Crystal record: Pd2Cd5Au (Cmmm)

Pd2Cd5Au was modelled from PdAu3 (I4/mmm) by replacing 83.3% of the Au by Cd in an ordered pattern.

Method
We optimised the atoms and lattice with plane-wave r2SCAN in our DFT code, keeping the symmetry. For comparison we relaxed it with PBEsol (our DFT code), the machine-learned potential PET-MAD-S 1.6 and TM (VASP).

Computing times, on virtual CPUs of a shared AMD EPYC server
Method | k-points | One run
r2SCAN (our DFT code) | 9×9×7 | 2.3 min on 1 CPU
PBEsol (our DFT code) | 9×9×7 | 80 s on 1 CPU
TM (VASP) | 9×9×7 | not given
r2SCAN+SOC (our DFT code) | 9×9×7 | 70 s on 4 CPUs
PET-MAD-S 1.6 | n/a | under 1 s on 1 CPU
One run is the wall time to compute the 8-atom cell from scratch, at fixed geometry with those k-points, plus any analysis of its bands, orbitals and charges, which differs between methods.

TM is Tao and Mo's meta-GGA, which comes from an expansion of the density matrix. The density of states is a broadened average over interpolated bands, and can be 20% or more from the value at the Fermi level itself.

Structure
The crystal is orthorhombic (Cmmm). Its primitive cell in POSCAR format:
Pd2Cd5Au
1.0
-2.1259 2.1259 3.9667
2.1259 -2.1259 3.9667
4.3062 4.3062 0
Pd Au Cd
2 1 5
Direct
0 0 0
0.5 0.5 0.5
0.5 0.5 0
0 0 0.5
0.5 0 0.2451
0 0.5 0.7549
0 0.5 0.2451
0.5 0 0.7549

Properties
Property | Method and value
Formation energy (eV/atom) | r2SCAN gives −0.278, PBEsol gives −0.260, PET-MAD-S 1.6 gives −0.280, TM gives −0.270
Volume per atom (Å³) | r2SCAN gives 18.16, PBEsol gives 17.64, PET-MAD-S 1.6 gives 18.18, TM gives 17.76
Bulk modulus (GPa) | PBEsol gives 115, PET-MAD-S 1.6 gives 97
Density of states within 0.4 eV of E_F (states/eV per atom) | r2SCAN gives 0.32, PBEsol gives 0.33, TM gives 0.33

It has no band gap in r2SCAN. The hybrid HSE06 in our DFT code has no result, as its relaxation didn't settle in 14 steps.

Stability
At 0 K, r2SCAN finds no imaginary vibration at the zone centre.